Trigonal In2Al5As4Sb3 from first principles

In2Al5As4Sb3 was built from Ga2Al5As4Sb3 (R3m; itself made from AlAs by substitution) by replacing Ga by In.

r2SCAN: meta-GGA DFT (VASP), gave the structure
HSE06: hybrid DFT (VASP), at the r2SCAN geometry
PBEsol: plane-wave DFT (VASP), relaxed for itself
PET-OMat-S: machine-learned potential, relaxed for itself

Computing times, on virtual CPUs of a shared Intel Xeon server
Method | k-points | One run
r2SCAN (VASP) | 7×7×7 | 4.1 min on 6 CPUs
PBEsol (VASP) | 7×7×7 | 2.9 min on 4 CPUs
HSE06 (VASP) | 4×4×4 | 45 min on 16 CPUs
PET-OMat-S | n/a | under 1 s on 1 CPU
One run is the wall time to compute the 14-atom cell from scratch, at fixed geometry with those k-points, plus any analysis of its bands, orbitals and charges, which differs between methods. Semilocal runs correct the energies, forces and stresses of HSE06 (VASP) for a coarse k-mesh, and a single run's time leaves them out.

Spin-orbit coupling is left out of the properties listed below, though the crystal holds Sb. The HSE06 k-mesh is coarse, which can put its gap about 0.1 eV off.

Property | Method and value
Band gap (eV) | r2SCAN gives 0.13, HSE06 gives 0.38, PBEsol gives 0.00
Formation energy (eV/atom) | r2SCAN gives −0.380, PBEsol gives −0.210, PET-OMat-S gives −0.249
Volume per atom (Å³) | r2SCAN gives 27.14, PBEsol gives 27.00, PET-OMat-S gives 27.92

The r2SCAN gap is so narrow that the bands may be crossed or inverted.

At 0 K, PET-OMat-S finds a vibration that is very soft or unstable.

The crystal is trigonal (R3m). Its primitive cell in extended XYZ format, in Å:
14
Lattice="2.1228 3.6768 0 -2.1228 3.6768 0 0 -2.4512 24.3416" pbc="T T T"
Al 0 0 21.051
Al 0 4.902 13.453
Al 0 0 10.261
Al 0 2.451 7.066
Al 0 4.902 3.87
In 0 0 0.094
In 0 2.451 17.298
As 0 0 23.499
As 0 0 12.726
As 0 2.451 9.529
As 0 4.902 6.335
Sb 0 2.451 20.103
Sb 0 4.902 16.105
Sb 0 0 2.915